Relaxed structures: WMoS4

In WMoS4, every Mo atom was replaced by Hf, Ta or Re. Each began in the structure of WMoS4, and the atoms and the lattice relaxed within its symmetry.

WHfS4 (R3m), held on the lattice of WMoS4, relaxed in PBE+D3(BJ) (VASP):
{"group": "R3m", "cell": {"a": 3.154, "c": 36.071}, "sites": [["Hf", "3a", 0, 0, 0.5007], ["S", "3a", 0, 0, 0.2894], ["S", "3a", 0, 0, 0.3764], ["S", "3a", 0, 0, 0.7878], ["S", "3a", 0, 0, 0.8801], ["W", "3a", 0, 0, 0.9996]]}
